Relaxed structures: Sr2ZrTiO6

Hydrostatic pressure was applied to Sr2ZrTiO6. The atoms and the lattice relaxed at each pressure.

Sr2ZrTiO6 (Amm2), at 8 GPa, relaxed in PBEsol (VASP):
{"group": "Amm2", "cell": {"a": 7.848, "b": 5.638, "c": 5.667}, "sites": [["O", "4c", 0.2618, 0, 0.4778], ["O", "4d", 0, 0.2372, 0.2257], ["O", "4e", 0.5, 0.2465, 0.7425], ["Sr", "4c", 0.2623, 0, 0.0158], ["Ti", "2b", 0.5, 0, 0.5229], ["Zr", "2a", 0, 0, 0.4958]]}
